Monoclinic Cs2Sn4Cl5Br5 from first principles

The starting structure is that of CsSn2Cl5 (I4/mcm), with half of the Cl replaced by Br in one ordered arrangement.

Method
We optimised the atoms and lattice with plane-wave PBE in GPAW, keeping the symmetry. We then ran the hybrid HSE06@PBE (GPAW) on the result. For comparison we relaxed it with the machine-learned potential PET-OMAD-S.

Computing times, on virtual CPUs of a shared server
Method | k-points | One run
PBE (GPAW) | 3×3×4 | 4.1 min on 6 CPUs
HSE06@PBE (GPAW) | 2×2×2 | 3.3 min on 6 CPUs
PET-OMAD-S | n/a | under 1 s on 1 CPU
One run is the wall time to compute the 16-atom cell from scratch, at fixed geometry with those k-points, plus any analysis of its bands, orbitals and charges, which differs between methods.

The formation energy's elemental references include the Br2 molecule.

Structure
data_Cs2Sn4Cl5Br5
_symmetry_space_group_name_H-M 'Cm'
_symmetry_Int_Tables_number 8
_cell_length_a 12.072
_cell_length_b 15.782
_cell_length_c 8.514
_cell_angle_alpha 90
_cell_angle_beta 134.84
_cell_angle_gamma 90
loop_
_atom_site_label
_atom_site_fract_x
_atom_site_fract_y
_atom_site_fract_z
Cl1 0.1676 0.1188 0.8352
Cl2 0.1617 0.382 0.4833
Cl3 0.4765 0 0.9793
Br1 0.329 0.3744 0.1767
Br2 0.3415 0.126 0.5028
Br3 0.9854 0 0.9853
Sn1 0.3363 0 0.1327
Sn2 0.2007 0 0.5339
Sn3 0.8314 0 0.5235
Sn4 0.6903 0 0.8637
Cs1 0.4899 0.251 0.9928

Properties
Band gap (eV): PBE gives 2.94, HSE06@PBE gives 3.80
Formation energy (eV/atom): PBE gives −1.251, PET-OMAD-S gives −1.261
Volume per atom (Å³): PBE gives 35.94, PET-OMAD-S gives 31.36
Bulk modulus (GPa): PET-OMAD-S gives 13

In PBE the gap is indirect; the valence edge is mainly Br p and Sn s; the conduction edge is mainly Sn p. mBJ in the program VASP has no result, as it failed a test of convergence.

Stability
At 0 K, local-orbital PBE in the program CP2K finds no imaginary vibration at the zone centre, though PET-OMAD-S finds a vibration that is very soft or unstable.